Monoclinic InPd2SbBi from first principles

InPd2SbBi was derived from InAu2SnBi (C2/m) by replacing Au by Pd, then replacing Sn by Sb.

We optimised the atoms and lattice with plane-wave r2SCAN, keeping the symmetry. For comparison we relaxed it with the hybrid HSE06, PBEsol and the machine-learned potential PET-OMat-S.

Computing times, on virtual CPUs of a shared AMD EPYC server
Method | k-points | One run
r2SCAN | 7×7×7 | 1.8 min on 2 CPUs
PBEsol | 7×7×7 | 2 min on 1 CPU
r2SCAN+SOC | 7×7×7 | 2 min on 6 CPUs
HSE06 | 7×7×7 | 56 s on 16 CPUs
PET-OMat-S | n/a | under 1 s on 1 CPU
One run is the wall time to compute the 10-atom cell from scratch, at fixed geometry with those k-points, plus any analysis of its bands, orbitals and charges, which differs between methods.

HSE06 tends to make a metal's bands too wide and its moments too large, so a GGA is often nearer to measurement. The density of states is a broadened average over interpolated bands, and can be 20% or more from the value at the Fermi level itself.

Monoclinic, C2/m (No. 12), with a = 13.598 Å, b = 4.379 Å, c = 9.989 Å, β = 130.1°
In 4i (0.1325, 0, 0.059)
Sb 4i (0.2672, 0, 0.654)
Pd 4i (0.0873, 0, 0.294), 4i (0.7911, 0, 0.132)
Bi 4i (0.4615, 0, 0.311)

Formation energy (eV/atom): r2SCAN gives −0.355, HSE06 gives −0.475, PBEsol gives −0.353, PET-OMat-S gives −0.332
Volume per atom (Å³): r2SCAN gives 22.75, HSE06 gives 22.57, PBEsol gives 22.20, PET-OMat-S gives 23.27
Bulk modulus (GPa): r2SCAN gives 90, PBEsol gives 94, PET-OMat-S gives 82
Density of states within 0.4 eV of E_F (states/eV per atom): r2SCAN gives 0.34, HSE06 gives 0.30, PBEsol gives 0.36
Shear modulus (GPa): r2SCAN gives 27, PBEsol gives 27, PET-OMat-S gives 22
Debye temperature from elasticity (K): r2SCAN gives 197, PBEsol gives 196, PET-OMat-S gives 182

It has no band gap in r2SCAN. It has none in HSE06 either.

At 0 K, PBEsol finds no imaginary vibration at the zone centre.